Triclinic ScAsSSe3 from first principles

ScAsSSe3 was derived from InAsSSe3 (P1) by replacing In by Sc.

Method
Structure relaxed by PBEsol in our DFT code. Also run on that structure: G0W0@r2SCAN (VASP).

Computing times, on virtual CPUs of a shared AMD EPYC server
Method | k-points | One run
PBEsol (our DFT code) | 5×5×5 | 53 s on 1 CPU
r2SCAN (VASP) | 5×5×5 | not given
TM (VASP) | 5×5×5 | not given
r2SCAN0 (VASP) | 3×3×3 | not given
G0W0@r2SCAN (VASP) | 3×3×4 | not given
evGW0@r2SCAN (VASP) | 3×3×4 | not given
One run is the wall time to compute the 6-atom cell from scratch, at fixed geometry with those k-points, plus any analysis of its bands, orbitals and charges, which differs between methods. Semilocal runs correct the energies, forces and stresses of r2SCAN0 (VASP) for a coarse k-mesh, and a single run's time leaves them out.

An atom moved by 1.1 Å as the cell relaxed, so its bonds may not be those that it was built with. The cell's proportions changed by 50% as it relaxed. A machine-learned potential finds that this structure, once disturbed, distorts and gains at least 29 meV per atom. The G0W0@r2SCAN gap is rough, as its basis and k-mesh aren't fully converged. The formation energy's elemental references include the S8 molecule.

Properties
Band gap (eV): PBEsol gives 0.41, G0W0@r2SCAN gives 1.46
Formation energy (eV/atom): PBEsol gives −0.578
Volume per atom (Å³): PBEsol gives 24.88
Bulk modulus (GPa): PBEsol gives 24

In PBEsol the gap is nearly direct; the valence edge is mainly Se p and S p; the conduction edge is mainly Se p and As s. The self-consistent evGW0@r2SCAN in the program VASP gives a band gap of 1.58 eV. r2SCAN0 typically makes a semiconductor's gap 0.7 eV too wide. The hybrid r2SCAN0 in the program VASP disagrees on the band gap, giving 2.41 eV. r2SCAN in the program VASP disagrees on the volume per atom, giving 26.93 Å³. The hybrid HSE06 in the program VASP has no result, as it relaxes the crystal to another structure. The hybrid HSE06 in our DFT code has no result, as its relaxation didn't settle in 14 steps.

Stability
At 0 K, PBEsol finds no imaginary vibration at the zone centre.

Structure
The crystal is triclinic (P1). Its primitive cell in JSON:
{"lattice_angstrom": [[6.4506, -0.5323, -0.0401], [-0.5853, 6.0126, 0.0182], [-2.821, -2.6979, 3.8903]], "species": ["S", "As", "Se", "Se", "Se", "Sc"], "fractional": [[0.8063, 0.3, 0.1454], [0.7406, 0.2411, 0.4703], [0.0851, 0.1401, 0.7458], [0.3457, 0.8218, 0.1111], [0.6547, 0.5971, 0.7436], [0.1404, 0.1384, 0.2761]]}